Relaxed structures: Y4Rh2Au

The outermost plane of Y on both faces of a (10-11) film of Y4Rh2Au was replaced by La, Er or Lu. The film has 21 atoms in its cell. They relaxed, at the in-plane lattice that an earlier step gave it.

A (10-11) film of Y4Rh2Au, about 12 Å thick (on the ordered crystal's own axes), relaxed in PBEsol:
21
Lattice="4.8294 0 0 -2.4147 7.9839 0 0 0 24.3583" pbc="T T F"
Y 0 0.984 6.549
Rh 2.415 6.39 7.379
Y 2.415 3.618 7.495
Au 2.415 0.767 8.079
Y 0 5.777 8.418
Rh 0 2.759 8.874
Y 2.415 7.776 9.72
Y 2.415 2.228 10.578
Rh 0 7.281 11.243
Y 0 4.441 11.504
Au 0 1.461 12.179
Y 2.415 6.465 12.854
Rh 2.415 3.625 13.116
Y 2.415 0.694 13.78
Y 0 3.13 14.638
Rh 0 0.163 15.484
Y 2.415 5.129 15.941
Au 2.415 2.156 16.279
Y 0 7.289 16.864
Rh 0 4.517 16.979
Y 0 1.938 17.81

A (10-11) film of Y4Rh2Au, about 12 Å thick (on the ordered crystal's own axes), relaxed in r2SCAN:
21
Lattice="4.8294 0 0 -2.4147 7.9839 0 0 0 24.3583" pbc="T T F"
Y 0 0.888 6.422
Rh 2.415 6.332 7.292
Y 2.415 3.562 7.364
Au 2.415 0.737 8.001
Y 0 5.729 8.346
Rh 0 2.74 8.789
Y 2.415 7.755 9.678
Y 2.415 2.219 10.528
Rh 0 7.272 11.241
Y 0 4.442 11.491
Au 0 1.461 12.179
Y 2.415 6.465 12.867
Rh 2.415 3.634 13.118
Y 2.415 0.703 13.831
Y 0 3.151 14.68
Rh 0 0.182 15.57
Y 2.415 5.177 16.012
Au 2.415 2.186 16.357
Y 0 7.344 16.994
Rh 0 4.574 17.067
Y 0 2.035 17.937

A (10-11) film of Y4Rh2Au, about 12 Å thick (on the ordered crystal's own axes), with La for the outermost Y, relaxed in PBEsol:
21
Lattice="4.8294 0 0 -2.4147 7.9839 0 0 0 24.2615" pbc="T T F"
La 0 0.741 6.273
Rh 2.415 6.389 7.298
Y 2.415 3.547 7.421
Au 2.415 0.729 8.073
Y 0 5.713 8.391
Rh 0 2.758 8.839
Y 2.415 7.804 9.67
Y 2.415 2.253 10.533
Rh 0 7.274 11.174
Y 0 4.437 11.478
Au 0 1.461 12.131
Y 2.415 6.469 12.783
Rh 2.415 3.632 13.087
Y 2.415 0.67 13.729
Y 0 3.103 14.592
Rh 0 0.165 15.423
Y 2.415 5.193 15.87
Au 2.415 2.193 16.189
Y 0 7.359 16.841
Rh 0 4.517 16.963
La 0 2.181 17.989

A (10-11) film of Y4Rh2Au, about 12 Å thick (on the ordered crystal's own axes), with La for the outermost Y, relaxed in r2SCAN:
21
Lattice="4.8294 0 0 -2.4147 7.9839 0 0 0 24.2615" pbc="T T F"
La 0 0.575 6.094
Rh 2.415 6.329 7.21
Y 2.415 3.473 7.281
Au 2.415 0.687 7.979
Y 0 5.648 8.35
Rh 0 2.754 8.783
Y 2.415 7.805 9.614
Y 2.415 2.249 10.479
Rh 0 7.27 11.166
Y 0 4.434 11.49
Au 0 1.461 12.131
Y 2.415 6.472 12.771
Rh 2.415 3.637 13.096
Y 2.415 0.673 13.782
Y 0 3.101 14.647
Rh 0 0.168 15.479
Y 2.415 5.258 15.912
Au 2.415 2.235 16.283
Y 0 7.433 16.981
Rh 0 4.577 17.052
La 0 2.347 18.167

A (10-11) film of Y4Rh2Au, about 12 Å thick (on the ordered crystal's own axes), with Er for the outermost Y, spin-polarized, relaxed in PBEsol:
21
Lattice="4.8294 0 0 -2.4147 7.9839 0 0 0 24.2615" pbc="T T F"
Er 0 1 6.426
Rh 2.415 6.362 7.341
Y 2.415 3.626 7.48
Au 2.415 0.758 8.036
Y 0 5.781 8.4
Rh 0 2.811 8.896
Y 2.415 7.806 9.644
Y 2.415 2.231 10.543
Rh 0 7.285 11.182
Y 0 4.436 11.474
Au 0 1.461 12.131
Y 2.415 6.47 12.788
Rh 2.415 3.621 13.079
Y 2.415 0.691 13.719
Y 0 3.1 14.618
Rh 0 0.112 15.365
Y 2.415 5.126 15.862
Au 2.415 2.165 16.225
Y 0 7.28 16.781
Rh 0 4.544 16.921
Er 0 1.922 17.836

A (10-11) film of Y4Rh2Au, about 12 Å thick (on the ordered crystal's own axes), with Lu for the outermost Y, relaxed in PBEsol:
21
Lattice="4.8294 0 0 -2.4147 7.9839 0 0 0 24.2615" pbc="T T F"
Lu 0 1.053 6.581
Rh 2.415 6.431 7.327
Y 2.415 3.639 7.434
Au 2.415 0.777 8.013
Y 0 5.792 8.372
Rh 0 2.777 8.813
Y 2.415 7.78 9.669
Y 2.415 2.227 10.528
Rh 0 7.282 11.198
Y 0 4.442 11.456
Au 0 1.461 12.131
Y 2.415 6.465 12.805
Rh 2.415 3.625 13.063
Y 2.415 0.695 13.733
Y 0 3.126 14.592
Rh 0 0.145 15.449
Y 2.415 5.114 15.889
Au 2.415 2.146 16.249
Y 0 7.268 16.828
Rh 0 4.476 16.935
Lu 0 1.87 17.681

A (10-11) film of Y4Rh2Au, about 12 Å thick (on the ordered crystal's own axes), with Lu for the outermost Y, relaxed in r2SCAN:
21
Lattice="4.8294 0 0 -2.4147 7.9839 0 0 0 24.2615" pbc="T T F"
Lu 0 0.978 6.477
Rh 2.415 6.379 7.233
Y 2.415 3.59 7.308
Au 2.415 0.75 7.94
Y 0 5.751 8.289
Rh 0 2.753 8.722
Y 2.415 7.75 9.632
Y 2.415 2.215 10.48
Rh 0 7.273 11.198
Y 0 4.444 11.434
Au 0 1.461 12.131
Y 2.415 6.462 12.827
Rh 2.415 3.634 13.064
Y 2.415 0.708 13.782
Y 0 3.156 14.63
Rh 0 0.169 15.539
Y 2.415 5.155 15.973
Au 2.415 2.173 16.322
Rh 0 4.527 17.029
Y 0 7.316 16.954
Lu 0 1.944 17.784
